BaZnFeH6 (F-43m)

BaZnFeH6 was built from BaCaFeH6 (F-43m; itself made from Ca2RuH6 by substitution) by replacing Ca by Zn.

How was it computed?
The geometry is from PBEsol (VASP, 520 eV cutoff) under symmetry constraints. Single-point runs followed with the hybrid HSE06 (Quantum ESPRESSO). Values from the machine-learned potential SevenNet-0 and LDA (GPAW) follow a separate relaxation.

A machine-learned potential finds that this structure, once disturbed, distorts and gains at least 165 meV per atom. The HSE06 k-mesh misses a band edge, which was reached by a step of 0.13 eV along the PBEsol bands. The properties listed below are for a state with no moment on Fe.

What does the calculation predict?
Property | PBEsol | HSE06 | SevenNet-0 | LDA
Band gap (eV) | 1.36 | 2.49 | n/a | 1.40
Formation energy (eV/atom) | −0.107 | n/a | −0.129 | −0.213
Volume per atom (Å³) | 10.13 | n/a | 11.03 | 9.76
Mean electronic permittivity | 8.51 | n/a | n/a | n/a
Highest TO phonon at Γ (cm⁻¹) | 1721 | n/a | 1639 | n/a

In PBEsol the gap is indirect; the valence edge is mainly Fe d; the conduction edge is mainly Fe d and Zn s.

What is known of its stability?
At 0 K, PBEsol finds it unstable, with imaginary vibration at the zone centre (down to 241i cm⁻¹).

Where are the atoms?
Cubic, F-43m (No. 216), with a = 7.145 Å
H 24f (0, 0, 0.222)
Zn 4d (1/4, 1/4, 3/4)
Fe 4a (0, 0, 0)
Ba 4c (1/4, 1/4, 1/4)

Fe has 6 H at 1.59 Å.

Computing times, on virtual CPUs of a shared server
Method | k-points | One run
PBEsol (VASP) | 6×6×6 | not given
LDA (GPAW) | 6×6×6 | 1.7 min on 2 CPUs
HSE06 (Quantum ESPRESSO) | 3×3×3 | not given
SevenNet-0 | n/a | under 1 s on 1 CPU
One run is the wall time to compute the 9-atom cell from scratch, at fixed geometry with those k-points, plus any analysis of its bands, orbitals and charges, which differs between methods.